Relaxed structures: Nb2RuSi2

One point defect at a time was put into Nb2RuSi2: Si vacancy; Nb vacancy; Ru vacancy. The perfect cell has 30 atoms. Its lattice was held, and the atoms relaxed.

Nb2RuSi2 (C2/m), relaxed in r2SCAN+D3(BJ):
{"group": "C2/m", "cell": {"a": 8.576, "b": 8.576, "c": 4.056, "beta": 90.0}, "sites": [["Nb", "4g", 0, 0.1602, 0], ["Nb", "4i", 0.16, 0.5, 0.9998], ["Ru", "4f", 0.25, 0.25, 0.5], ["Si", "4h", 0, 0.3612, 0.5], ["Si", "4i", 0.1388, 0, 0.5002]]}

A neutral Si vacancy in Nb2RuSi2 (C2/m), 30-atom cell, relaxed in r2SCAN:
29
Lattice="6.0875 0 4.0819 0 6.0875 4.0819 -6.0875 -6.0875 4.0819" pbc="T T T"
Ru -0.002 0.005 2.036
Nb 1.04 4.083 3.901
Nb 0.983 -2.061 4.095
Nb -2.066 -0.993 4.15
Nb 4.004 -0.977 4.086
Nb 2.067 0.961 4.086
Nb -0.96 2.084 4.105
Si -2.215 -5.259 6.096
Si -5.225 -3.897 6.107
Si 0.854 -3.877 6.145
Ru -3.027 -3.073 6.09
Si -0.834 -2.19 6.145
Ru 0.002 0.023 6.13
Si -2.244 0.8 6.128
Si 0.863 2.215 6.12
Ru -3.021 3.046 6.13
Ru 3.049 3.041 6.117
Si -0.829 3.907 6.12
Si 2.171 5.215 6.084
Si 2.18 -0.864 6.174
Si 3.891 0.847 6.152
Nb -2.108 -1.028 8.095
Nb -4.072 0.936 8.095
Nb -0.986 -4.03 8.155
Nb 2.051 0.978 8.232
Nb -0.984 2.06 8.157
Nb 1.061 -1.983 8.35
Si -0.853 -2.181 10.189
Ru -0.029 0.017 10.172

A neutral Si vacancy in Nb2RuSi2 (C2/m), 30-atom cell, relaxed in PBEsol:
29
Lattice="6.0694 0 4.0498 0 6.0694 4.0498 -6.0694 -6.0694 4.0498" pbc="T T T"
Ru -0.001 0.007 2.028
Nb 1.056 4.091 3.864
Nb 0.981 -2.054 4.054
Nb -2.061 -1.003 4.084
Nb 4 -0.973 4.055
Nb 2.061 0.965 4.055
Nb -0.976 2.059 4.088
Si 2.173 5.208 6.04
Si -2.182 -5.217 6.055
Si -5.216 -3.886 6.071
Si 0.849 -3.868 6.09
Ru -3.034 -3.03 6.077
Si -0.834 -2.185 6.09
Si 2.164 -0.87 6.115
Ru -0.012 0.022 6.075
Si -2.294 0.741 6.069
Si 3.878 0.844 6.1
Si 0.861 2.21 6.059
Ru -3.013 3.023 6.075
Ru 3.041 3.034 6.078
Si -0.824 3.896 6.059
Nb -0.976 -4.011 8.104
Nb -2.078 -1.013 8.058
Nb -4.048 0.957 8.058
Nb 2.032 0.974 8.134
Nb -0.987 2.048 8.054
Nb 1.059 -1.976 8.283
Si -0.851 -2.181 10.121
Ru 0.004 0.001 10.127

A neutral Si vacancy in Nb2RuSi2 (C2/m), 30-atom cell, relaxed in r2SCAN+D3(BJ):
29
Lattice="6.0645 0 4.0561 0 6.0645 4.0561 -6.0645 -6.0645 4.0561" pbc="T T T"
Ru -0.003 0.005 2.024
Nb 1.048 4.08 3.863
Nb 0.984 -2.048 4.068
Nb -2.061 -0.998 4.125
Nb 3.992 -0.975 4.061
Nb 2.057 0.96 4.061
Nb -0.963 2.069 4.082
Si 2.163 5.195 6.043
Si -2.209 -5.241 6.056
Si -5.208 -3.883 6.069
Si 0.85 -3.859 6.107
Ru -3.017 -3.059 6.058
Si -0.827 -2.183 6.107
Si 2.172 -0.86 6.136
Ru 0.002 0.023 6.09
Si -2.241 0.792 6.087
Si 3.874 0.842 6.114
Si 0.858 2.21 6.079
Ru -3.009 3.034 6.09
Ru 3.037 3.029 6.08
Si -0.822 3.89 6.079
Nb -2.095 -1.023 8.044
Nb -4.055 0.938 8.044
Nb -0.984 -4.017 8.101
Nb -0.982 2.05 8.105
Nb 2.034 0.971 8.181
Nb 1.061 -1.972 8.303
Si -0.85 -2.176 10.125
Ru -0.026 0.015 10.114

A neutral Nb vacancy in Nb2RuSi2 (C2/m), 30-atom cell, relaxed in r2SCAN:
29
Lattice="6.0875 0 4.0819 0 6.0875 4.0819 -6.0875 -6.0875 4.0819" pbc="T T T"
Ru -3.028 -3.042 2.064
Ru -0.005 0.069 2.086
Si 0.882 2.284 2.136
Nb -4.105 -5.11 4.121
Nb 0.99 -2.054 4.062
Nb -2.036 -0.976 4.087
Nb 4.008 -0.995 4.059
Nb 2.049 0.964 4.059
Nb -0.997 2.047 4.09
Ru -2.975 -3.065 6.008
Si 2.092 5.136 5.996
Si -2.232 -5.276 6.124
Si 0.865 -3.857 6.116
Si -0.813 -2.178 6.116
Si 2.188 -0.855 6.131
Ru 0.002 0.016 6.146
Si -2.227 0.817 6.1
Si 3.878 0.835 6.136
Si 0.892 2.247 6.064
Si -0.797 3.935 6.064
Si -3.971 -0.927 6.244
Ru 3.113 3.039 6.168
Si 5.328 3.926 6.218
Nb -1.013 2.031 8.124
Nb -0.984 -4.028 8.182
Nb 0.987 -2.057 8.193
Nb -2.067 -1.061 8.203
Nb 2.067 1.008 8.169
Ru -0.021 0.068 10.09

A neutral Nb vacancy in Nb2RuSi2 (C2/m), 30-atom cell, relaxed in PBEsol:
29
Lattice="6.0694 0 4.0498 0 6.0694 4.0498 -6.0694 -6.0694 4.0498" pbc="T T T"
Ru -3.017 -3.032 2.045
Ru -0.006 0.07 2.061
Si 0.881 2.275 2.12
Nb 0.991 -2.044 4.031
Nb 3.988 -0.994 4.028
Nb 2.041 0.953 4.028
Nb -4.086 -5.079 4.092
Nb -2.029 -0.976 4.056
Nb -0.997 2.037 4.059
Si 2.08 5.115 5.934
Ru -2.967 -3.055 5.955
Si 0.891 2.239 6.016
Si -0.796 3.925 6.016
Si -2.227 -5.262 6.08
Si 0.865 -3.847 6.071
Si -0.812 -2.169 6.071
Si 2.181 -0.854 6.084
Ru 0.003 0.018 6.095
Si -2.226 0.809 6.056
Si 3.864 0.829 6.086
Ru 3.105 3.029 6.111
Si -3.965 -0.931 6.217
Si 5.31 3.916 6.17
Nb -0.983 -4.017 8.121
Nb 0.991 -2.044 8.131
Nb -2.045 -1.051 8.142
Nb 2.059 1.006 8.105
Nb -1.011 2.024 8.057
Ru -0.021 0.068 10.004

A neutral Nb vacancy in Nb2RuSi2 (C2/m), 30-atom cell, relaxed in r2SCAN+D3(BJ):
29
Lattice="6.0645 0 4.0561 0 6.0645 4.0561 -6.0645 -6.0645 4.0561" pbc="T T T"
Ru -3.015 -3.03 2.05
Ru -0.005 0.07 2.068
Si 0.879 2.279 2.125
Nb 0.989 -2.043 4.036
Nb 3.996 -0.991 4.034
Nb 2.041 0.964 4.034
Nb -4.094 -5.091 4.095
Nb -2.028 -0.976 4.061
Nb -0.992 2.04 4.066
Ru -2.963 -3.053 5.974
Si 0.888 2.243 6.023
Si -0.79 3.92 6.023
Si 2.081 5.114 5.952
Si -2.227 -5.259 6.084
Si 0.862 -3.84 6.077
Si -0.807 -2.17 6.077
Si 2.181 -0.851 6.092
Ru 0.002 0.018 6.106
Si -2.223 0.809 6.063
Si 3.862 0.83 6.098
Ru 3.102 3.028 6.124
Si -3.959 -0.927 6.212
Si 5.311 3.911 6.181
Nb -0.982 -4.014 8.13
Nb 0.985 -2.047 8.142
Nb 2.057 1.004 8.117
Nb -1.01 2.022 8.071
Nb -2.059 -1.062 8.151
Ru -0.021 0.069 10.03

A neutral Ru vacancy in Nb2RuSi2 (C2/m), 30-atom cell, relaxed in r2SCAN:
{"group": "P-1", "cell": {"a": 7.329, "b": 7.329, "c": 9.528, "alpha": 73.02, "beta": 73.02, "gamma": 71.93}, "sites": [["Nb", "2i", 0.1032, 0.6159, 0.2277], ["Nb", "2i", 0.1506, 0.3309, 0.9938], ["Nb", "2i", 0.1742, 0.9927, 0.6757], ["Nb", "2i", 0.2295, 0.712, 0.4384], ["Nb", "2i", 0.4371, 0.9668, 0.8887], ["Nb", "2i", 0.4942, 0.6709, 0.6626], ["Ru", "1a", 0, 0, 0], ["Ru", "2i", 0.1673, 0.1684, 0.3304], ["Ru", "2i", 0.338, 0.3346, 0.6669], ["Si", "2i", 0.1239, 0.6236, 0.743], ["Si", "2i", 0.1385, 0.3578, 0.502], ["Si", "2i", 0.1992, 0.9653, 0.1672], ["Si", "2i", 0.2398, 0.6968, 0.9354], ["Si", "2i", 0.4504, 0.954, 0.41], ["Si", "2i", 0.4764, 0.6745, 0.1494]]}

A neutral Ru vacancy in Nb2RuSi2 (C2/m), 30-atom cell, relaxed in PBEsol:
{"group": "P-1", "cell": {"a": 7.296, "b": 7.296, "c": 9.491, "alpha": 72.84, "beta": 72.84, "gamma": 72.06}, "sites": [["Nb", "2i", 0.1038, 0.6151, 0.2277], ["Nb", "2i", 0.1508, 0.3302, 0.9946], ["Nb", "2i", 0.1735, 0.9931, 0.6755], ["Nb", "2i", 0.2292, 0.7125, 0.4389], ["Nb", "2i", 0.4376, 0.966, 0.8885], ["Nb", "2i", 0.495, 0.6709, 0.6629], ["Ru", "1a", 0, 0, 0], ["Ru", "2i", 0.1668, 0.168, 0.3308], ["Ru", "2i", 0.3386, 0.3345, 0.6672], ["Si", "2i", 0.1242, 0.6232, 0.743], ["Si", "2i", 0.1389, 0.3575, 0.5021], ["Si", "2i", 0.1994, 0.9648, 0.1673], ["Si", "2i", 0.2408, 0.696, 0.9355], ["Si", "2i", 0.4503, 0.954, 0.4097], ["Si", "2i", 0.4772, 0.6735, 0.1485]]}

A neutral Ru vacancy in Nb2RuSi2 (C2/m), 30-atom cell, relaxed in r2SCAN+D3(BJ):
{"group": "P-1", "cell": {"a": 7.296, "b": 7.296, "c": 9.487, "alpha": 72.92, "beta": 72.92, "gamma": 72.0}, "sites": [["Nb", "2i", 0.1034, 0.6146, 0.2278], ["Nb", "2i", 0.1505, 0.33, 0.9944], ["Nb", "2i", 0.1736, 0.993, 0.6764], ["Nb", "2i", 0.23, 0.7117, 0.4387], ["Nb", "2i", 0.4375, 0.967, 0.8883], ["Nb", "2i", 0.4953, 0.6709, 0.6626], ["Ru", "1a", 0, 0, 0], ["Ru", "2i", 0.1668, 0.1681, 0.3306], ["Ru", "2i", 0.3385, 0.3346, 0.6674], ["Si", "2i", 0.1245, 0.6237, 0.7433], ["Si", "2i", 0.1383, 0.3575, 0.5024], ["Si", "2i", 0.1998, 0.9641, 0.1673], ["Si", "2i", 0.2418, 0.6952, 0.936], ["Si", "2i", 0.4501, 0.954, 0.4103], ["Si", "2i", 0.4767, 0.6728, 0.1476]]}
